Crystal record: NiWO4 (C2/m)

This crystal was modelled from NiMoO4 (C2/m) by replacing Mo by W.

The geometry is from r2SCAN (VASP, 520 eV cutoff) under symmetry constraints. Single-point runs followed with the hybrid HSE06 (VASP). Values from PBEsol (VASP) and the machine-learned potential PET-OMat-S follow a separate relaxation.

Computing times, on virtual CPUs of a shared Intel Xeon server
Method | k-points | One run
r2SCAN (VASP) | 3×3×3 | not given
r2SCAN (GPAW) | 3×3×3 | 80 min on 8 CPUs
PBEsol (VASP) | 3×3×3 | not given
HSE06 (VASP) | 2×2×2 | not given
PET-OMat-S | n/a | under 1 s on 1 CPU
PBEsol+DMFT (w2dynamics) | 6×6×6 | not given
One run is the wall time to compute the 24-atom cell from scratch, at fixed geometry with those k-points, plus any analysis of its bands, orbitals and charges, which differs between methods. DMFT's k-points and times are for primitive cells, which can have fewer atoms, and one run covers its bands and all the iterations of its loop.

Spin-orbit coupling is left out of the properties listed below, though the crystal holds W. The spins were started parallel, and another order may lie lower.

The crystal is monoclinic, C2/m (No. 12), with a = 9.595 Å, b = 8.746 Å, c = 7.721 Å, β = 114.4°. Its sites are O 4i (0.151, 0, 0.065), 4i (0.150, 0, 0.586), 8j (0.005, 0.150, 0.741), 8j (0.342, 0.161, 0.422), 8j (0.160, 0.342, 0.078); Ni 4g (0, 0.187, 0), 4i (0.187, 0, 0.343); W 4h (0, 0.215, 1/2), 4i (0.784, 0, 0.136). Ni has 6 O at 1.95 to 2.13 Å; W has 6 O at 1.75 to 2.30 Å.

Property | Method and value
Band gap (eV) | r2SCAN gives 2.53, HSE06 gives 4.61, PBEsol gives 1.07
Formation energy (eV/atom) | r2SCAN gives −1.969, PBEsol gives −1.701
Spin moment per atom (μB) | r2SCAN gives 0.33, HSE06 gives 0.33, PBEsol gives 0.33
Volume per atom (Å³) | r2SCAN gives 12.29, PBEsol gives 12.08, PET-OMat-S gives 12.94
Bulk modulus (GPa) | PET-OMat-S gives 128
Harmonic-mean electron mass (m_e) | PBEsol gives 2.087

In r2SCAN the valence edge is mainly Ni d; the conduction edge is mainly Ni d and W d. Dynamical mean-field theory (PBEsol+DMFT in w2dynamics; U = 8.9 eV and J = 0.93 eV on Ni d; a static U of 8 eV on O p) describes the paramagnet at 600 K. Such results depend on U and J, and a gap is typically 0.6 eV off. The paramagnet is an insulator, whose states are 49% Ni d just below the gap and 8% just above. It has a gap of about 3.5 eV and unscreened d moments of up to 1.9 μB.

A sample of this composition has been made, with a cell that fits P2/c (quoted by Prosnikov et al., 2017).

At 0 K, PET-OMat-S finds no imaginary vibration at the zone centre.